RbGd3F10 (Fm-3m)

The starting structure is Materials Project mp-1209289.

Method
VASP relaxed the atoms and the lattice in PBE+U, with PBE PAW potentials (F, Rb_sv, Gd), a 520 eV cutoff, Gaussian smearing of 0.05 eV, U = 6 eV on Gd f and 3×3×3 k-points along the computed cell's own vectors. The spins are collinear and spin–orbit coupling is left out, so no moment has an orbital part. An atom's moment is the part within a sphere round it, so the atoms' moments needn't add up to the cell's. In a test, a search of spin orders like the one below ended with antiparallel spins for three in four known antiferromagnets, and with parallel ones for seven in eight ferromagnets.

Computing times, on virtual CPUs of a shared Intel Xeon server
Method | k-points | Work | Runs | Total CPU time
PBE+U (VASP) | 3×3×3 | 1 cell of 28 atoms, relaxed | 4 | 12 h
A total includes any relaxation, mostly from another method's geometry, and further runs for band edges, spin states, other properties or references, whose cells and meshes can differ.

The PBE+U formation energy is against the pure elements, each relaxed by the same method. It includes the fitted corrections of Wang et al. (2021) that the Materials Project uses: −0.462 eV for each F. In a test on known compounds, such values lay typically 0.05 eV per atom from measured enthalpies, and over 0.18 in one case of ten. It doesn't show whether the crystal is stable against other compounds.

Results
Property | Method and value
Net spin moment of the 28-atom cell | PBE+U gives 42.00 μB
Formation energy | PBE+U gives −4.244 eV/atom
Volume | PBE+U gives 15.20 Å³ per atom

In PBE+U the state given has parallel spins, and a gap at the computed k-points. Its spins started with sizes of 7 μB on Gd. The crystal was first relaxed from a start with parallel spins, and two other patterns of signs were then tried at that geometry. The first state is the one given. The nearest other had antiparallel spins that cancel, and lay within 1 meV per atom of Gd of it, above or below. So small a difference leaves the true order open. The relaxation kept the symmetry of the atoms and their starting spins. Any distortions of under 0.02 Å were then averaged out.

Structure
The crystal is cubic (Fm-3m). Its 28-atom cell in fractional coordinates:
a, b, c = 8.444, 8.444, 8.444 Å; α, β, γ = 60°, 60°, 60°
F 0.8296 0.5 0.5
F 0.1704 0.5 0.5
F 0.5 0.8296 0.1704
F 0.5 0.1704 0.8296
F 0.5 0.8296 0.5
F 0.1704 0.5 0.8296
F 0.5 0.1704 0.5
F 0.8296 0.5 0.1704
F 0.5 0.5 0.8296
F 0.5 0.5 0.1704
F 0.1704 0.8296 0.5
F 0.8296 0.1704 0.5
F 0.1108 0.1108 0.1108
F 0.8892 0.8892 0.8892
F 0.1108 0.1108 0.6677
F 0.1108 0.6677 0.1108
F 0.8892 0.8892 0.3323
F 0.8892 0.3323 0.8892
F 0.6677 0.1108 0.1108
F 0.3323 0.8892 0.8892
Rb 0.25 0.25 0.25
Rb 0.75 0.75 0.75
Gd 0.7597 0.2403 0.2403
Gd 0.2403 0.7597 0.7597
Gd 0.2403 0.7597 0.2403
Gd 0.7597 0.2403 0.7597
Gd 0.2403 0.2403 0.7597
Gd 0.7597 0.7597 0.2403

Spin moments in μB, in the same order of atoms:
PBE+U: −0.01 −0.01 −0.01 −0.01 −0.01 −0.01 −0.01 −0.01 −0.01 −0.01 −0.01 −0.01 −0.01 −0.01 −0.01 −0.01 −0.01 −0.01 −0.01 −0.01 0.00 0.00 6.84 6.84 6.84 6.84 6.84 6.84